Relaxed structures: Ti2PtNiGe2

A uniaxial stress strained Ti2PtNiGe2 along [0001]. Positive strain is tensile. Indices refer to the conventional cell of the ordered crystal (R3m). On the cubic axes of the simpler crystal in which Ni and Pt aren't told apart, [0001] is of the type <111>. The atoms and the rest of the lattice relaxed, so that the only stress is the imposed one.

Ti2PtNiGe2 (R3m), -2% uniaxial strain along [0001], relaxed in r2SCAN:
{"group": "R3m", "cell": {"a": 4.115, "c": 19.708}, "sites": [["Ge", "3a", 0, 0, 0.2549], ["Ge", "3a", 0, 0, 0.7456], ["Ni", "3a", 0, 0, 0.6247], ["Pt", "3a", 0, 0, 0.1253], ["Ti", "3a", 0, 0, 0.5038], ["Ti", "3a", 0, 0, 0.9958]]}

Ti2PtNiGe2 (R3m), -2% uniaxial strain along [0001], relaxed in PBEsol:
{"group": "R3m", "cell": {"a": 4.096, "c": 19.618}, "sites": [["Ge", "3a", 0, 0, 0.2544], ["Ge", "3a", 0, 0, 0.7449], ["Ni", "3a", 0, 0, 0.3754], ["Pt", "3a", 0, 0, 0.8747], ["Ti", "3a", 0, 0, 0.0043], ["Ti", "3a", 0, 0, 0.4962]]}

Ti2PtNiGe2 (R3m), -1% uniaxial strain along [0001], relaxed in r2SCAN:
{"group": "R3m", "cell": {"a": 4.103, "c": 19.909}, "sites": [["Ge", "3a", 0, 0, 0.2549], ["Ge", "3a", 0, 0, 0.7455], ["Ni", "3a", 0, 0, 0.3753], ["Pt", "3a", 0, 0, 0.8747], ["Ti", "3a", 0, 0, 0.0037], ["Ti", "3a", 0, 0, 0.4959]]}

Ti2PtNiGe2 (R3m), -1% uniaxial strain along [0001], relaxed in PBEsol:
{"group": "R3m", "cell": {"a": 4.084, "c": 19.819}, "sites": [["Ge", "3a", 0, 0, 0.255], ["Ge", "3a", 0, 0, 0.7454], ["Ni", "3a", 0, 0, 0.3754], ["Pt", "3a", 0, 0, 0.8746], ["Ti", "3a", 0, 0, 0.0038], ["Ti", "3a", 0, 0, 0.4958]]}

Ti2PtNiGe2 (R3m), +1% uniaxial strain along [0001], relaxed in r2SCAN:
{"group": "R3m", "cell": {"a": 4.081, "c": 20.312}, "sites": [["Ge", "3a", 0, 0, 0.2559], ["Ge", "3a", 0, 0, 0.7461], ["Ni", "3a", 0, 0, 0.3753], ["Pt", "3a", 0, 0, 0.8745], ["Ti", "3a", 0, 0, 0.0029], ["Ti", "3a", 0, 0, 0.4952]]}

Ti2PtNiGe2 (R3m), +1% uniaxial strain along [0001], relaxed in PBEsol:
{"group": "R3m", "cell": {"a": 4.061, "c": 20.219}, "sites": [["Ge", "3a", 0, 0, 0.2539], ["Ge", "3a", 0, 0, 0.744], ["Ni", "3a", 0, 0, 0.6246], ["Pt", "3a", 0, 0, 0.1255], ["Ti", "3a", 0, 0, 0.5049], ["Ti", "3a", 0, 0, 0.9971]]}

Ti2PtNiGe2 (R3m), +2% uniaxial strain along [0001], relaxed in r2SCAN:
{"group": "R3m", "cell": {"a": 4.071, "c": 20.513}, "sites": [["Ge", "3a", 0, 0, 0.2564], ["Ge", "3a", 0, 0, 0.7464], ["Ni", "3a", 0, 0, 0.3753], ["Pt", "3a", 0, 0, 0.8745], ["Ti", "3a", 0, 0, 0.0025], ["Ti", "3a", 0, 0, 0.4949]]}

Ti2PtNiGe2 (R3m), +2% uniaxial strain along [0001], relaxed in PBEsol:
{"group": "R3m", "cell": {"a": 4.05, "c": 20.419}, "sites": [["Ge", "3a", 0, 0, 0.2565], ["Ge", "3a", 0, 0, 0.7464], ["Ni", "3a", 0, 0, 0.3754], ["Pt", "3a", 0, 0, 0.8744], ["Ti", "3a", 0, 0, 0.0025], ["Ti", "3a", 0, 0, 0.4947]]}

Ti2PtNiGe2 (R3m), +2% uniaxial strain along [0001], other dimensions held, relaxed in r2SCAN:
{"group": "R3m", "cell": {"a": 4.092, "c": 20.513}, "sites": [["Ge", "3a", 0, 0, 0.2561], ["Ge", "3a", 0, 0, 0.7463], ["Ni", "3a", 0, 0, 0.3753], ["Pt", "3a", 0, 0, 0.8745], ["Ti", "3a", 0, 0, 0.0026], ["Ti", "3a", 0, 0, 0.4951]]}

Ti2PtNiGe2 (R3m), +2% uniaxial strain along [0001], other dimensions held, relaxed in PBEsol:
{"group": "R3m", "cell": {"a": 4.072, "c": 20.419}, "sites": [["Ge", "3a", 0, 0, 0.2562], ["Ge", "3a", 0, 0, 0.7463], ["Ni", "3a", 0, 0, 0.3754], ["Pt", "3a", 0, 0, 0.8744], ["Ti", "3a", 0, 0, 0.0026], ["Ti", "3a", 0, 0, 0.495]]}
